Cubic Co5Ni5B2 from first principles

The starting structure is that of Pd5Cu5B2 (F-43m), with Cu replaced by Ni, and Pd replaced by Co.

VASP relaxed the atoms and the lattice in PBE, with PBE PAW potentials (B, Co, Ni_pv), a 520 eV cutoff, Gaussian smearing of 0.1 eV and 5×5×5 k-points along the computed cell's own vectors. The spins are collinear and spin–orbit coupling is left out, so no moment has an orbital part. An atom's moment is the part within a sphere round it, so the atoms' moments needn't add up to the cell's. In a test, such moments on V to Ni lay typically 0.2 to 0.4 μB from measured ordered moments.

Computing times, on virtual CPUs of a shared server
Method | k-points | Work | Runs | Total CPU time
PBE (VASP) | 5×5×5 | 1 cell of 24 atoms, relaxed | 2 | 66 min
A total includes any relaxation, mostly from another method's geometry, and further runs for band edges, spin states, other properties or references, whose cells and meshes can differ.

The PBE formation energy is against the pure elements, each relaxed by the same method, and has no fitted corrections. In a test on known compounds, such values lay typically 0.05 eV per atom from measured enthalpies, and over 0.18 in one case of ten. It doesn't show whether the crystal is stable against other compounds.

The crystal is cubic (F-43m). Its 24-atom cell in fractional coordinates:
a, b, c = 6.963, 6.963, 6.963 Å; α, β, γ = 60°, 60°, 60°
B 0.8251 0.3916 0.3916
B 0.3916 0.3916 0.3916
B 0.3916 0.8251 0.3916
B 0.3916 0.3916 0.8251
Co 0.0629 0.4371 0.4371
Co 0.4371 0.0629 0.4371
Co 0.4371 0.0629 0.0629
Co 0.0629 0.4371 0.0629
Co 0.4371 0.4371 0.0629
Co 0.0629 0.0629 0.4371
Co 0.2133 0.5956 0.5956
Co 0.5956 0.5956 0.5956
Co 0.5956 0.2133 0.5956
Co 0.5956 0.5956 0.2133
Ni 0.1875 0.8125 0.8125
Ni 0.8125 0.1875 0.8125
Ni 0.8125 0.1875 0.1875
Ni 0.1875 0.8125 0.1875
Ni 0.8125 0.8125 0.1875
Ni 0.1875 0.1875 0.8125
Ni 0.4995 0.8335 0.8335
Ni 0.8335 0.8335 0.8335
Ni 0.8335 0.4995 0.8335
Ni 0.8335 0.8335 0.4995

Spin moments in μB, in the same order of atoms:
PBE: −0.07 −0.07 −0.07 −0.07 1.33 1.33 1.33 1.33 1.33 1.33 0.78 0.78 0.78 0.78 0.56 0.56 0.56 0.56 0.56 0.56 0.64 0.64 0.64 0.64

Property | Method and value
Net spin moment of the 24-atom cell | PBE gives 16.24 μB
Formation energy | PBE gives −0.049 eV/atom
Volume | PBE gives 9.95 Å³ per atom

In PBE the state given has parallel spins, and no gap or one of under 0.1 eV. Its spins started with sizes of 2.5 μB on Co and 1.5 μB on Ni. The crystal was relaxed from a start with parallel spins. No other order was tried, so the true one is left open. The relaxation kept the symmetry of the atoms and their starting spins. Any distortions of under 0.02 Å were then averaged out.